Relaxed structures: UH2O4

Biaxial strain was applied to UH2O4 in the (100) plane. Positive strain is tensile. Indices refer to the conventional cell of the ordered crystal (Cmce). The atoms and the rest of the lattice relaxed, so that the only stress is the imposed one.

UH2O4 (Cmce), relaxed in PBEsol+U+SOC:
{"group": "Cmce", "cell": {"a": 4.232, "b": 10.141, "c": 6.858}, "sites": [["H", "8f", 0, 0.1658, 0.3558], ["O", "8f", 0, 0.068, 0.3474], ["O", "8f", 0, 0.1639, 0.903], ["U", "4a", 0, 0, 0]]}

UH2O4 (Cmce), +1% biaxial strain in the (100) plane, relaxed in r2SCAN (doubtful: two programs disagree under PBEsol):
{"group": "Cmce", "cell": {"a": 4.212, "b": 10.415, "c": 6.967}, "sites": [["H", "8f", 0, 0.1625, 0.3549], ["O", "8f", 0, 0.0689, 0.35], ["O", "8f", 0, 0.159, 0.9043], ["U", "4a", 0, 0, 0]]}

UH2O4 (Cmce), +1% biaxial strain in the (100) plane, relaxed in PBEsol (doubtful: two programs disagree under PBEsol):
{"group": "Cmce", "cell": {"a": 4.165, "b": 10.249, "c": 6.889}, "sites": [["H", "8f", 0, 0.1677, 0.3577], ["O", "8f", 0, 0.0705, 0.3506], ["O", "8f", 0, 0.1627, 0.9024], ["U", "4a", 0, 0, 0]]}

UH2O4 (Cmce), +2% biaxial strain in the (100) plane, relaxed in r2SCAN (doubtful: two programs disagree under PBEsol):
{"group": "Cmce", "cell": {"a": 4.195, "b": 10.519, "c": 7.036}, "sites": [["H", "8f", 0, 0.161, 0.3553], ["O", "8f", 0, 0.0684, 0.3505], ["O", "8f", 0, 0.1574, 0.9054], ["U", "4a", 0, 0, 0]]}

UH2O4 (Cmce), +2% biaxial strain in the (100) plane, relaxed in PBEsol (doubtful: two programs disagree under PBEsol):
{"group": "Cmce", "cell": {"a": 4.147, "b": 10.351, "c": 6.957}, "sites": [["H", "8f", 0, 0.1663, 0.3581], ["O", "8f", 0, 0.0703, 0.3512], ["O", "8f", 0, 0.1611, 0.9035], ["U", "4a", 0, 0, 0]]}

UH2O4 (Cmce), +3% biaxial strain in the (100) plane, relaxed in r2SCAN (doubtful: two programs disagree under PBEsol):
{"group": "Cmce", "cell": {"a": 4.178, "b": 10.622, "c": 7.105}, "sites": [["H", "8f", 0, 0.1594, 0.3557], ["O", "8f", 0, 0.0678, 0.351], ["O", "8f", 0, 0.1559, 0.9065], ["U", "4a", 0, 0, 0]]}

UH2O4 (Cmce), +3% biaxial strain in the (100) plane, relaxed in PBEsol (doubtful: two programs disagree under PBEsol):
{"group": "Cmce", "cell": {"a": 4.131, "b": 10.452, "c": 7.025}, "sites": [["H", "8f", 0, 0.1648, 0.3586], ["O", "8f", 0, 0.0698, 0.3518], ["O", "8f", 0, 0.1595, 0.9045], ["U", "4a", 0, 0, 0]]}

UH2O4 (Cmce), +3% biaxial strain in the (100) plane, relaxed in PBEsol+U+SOC:
{"group": "Cmce", "cell": {"a": 4.188, "b": 10.445, "c": 7.064}, "sites": [["H", "8f", 0, 0.1607, 0.3558], ["O", "8f", 0, 0.0662, 0.3482], ["O", "8f", 0, 0.1593, 0.9071], ["U", "4a", 0, 0, 0]]}

UH2O4 (Cmce), +3% biaxial strain in the (100) plane, relaxed in r2SCAN+D3(BJ):
{"group": "Cmce", "cell": {"a": 4.162, "b": 10.544, "c": 7.058}, "sites": [["H", "8f", 0, 0.1615, 0.356], ["O", "8f", 0, 0.0691, 0.3514], ["O", "8f", 0, 0.1568, 0.9047], ["U", "4a", 0, 0, 0]]}

UH2O4 (Cmce), +3% biaxial strain in the (100) plane, other dimensions held, relaxed in r2SCAN (doubtful: two programs disagree under PBEsol):
{"group": "Cmce", "cell": {"a": 4.231, "b": 10.622, "c": 7.105}, "sites": [["H", "8f", 0, 0.1577, 0.3544], ["O", "8f", 0, 0.0661, 0.3495], ["O", "8f", 0, 0.1563, 0.9086], ["U", "4a", 0, 0, 0]]}

UH2O4 (Cmce), +3% biaxial strain in the (100) plane, other dimensions held, relaxed in PBEsol (doubtful: two programs disagree under PBEsol):
{"group": "Cmce", "cell": {"a": 4.184, "b": 10.452, "c": 7.025}, "sites": [["H", "8f", 0, 0.163, 0.3574], ["O", "8f", 0, 0.0682, 0.3504], ["O", "8f", 0, 0.1598, 0.9065], ["U", "4a", 0, 0, 0]]}
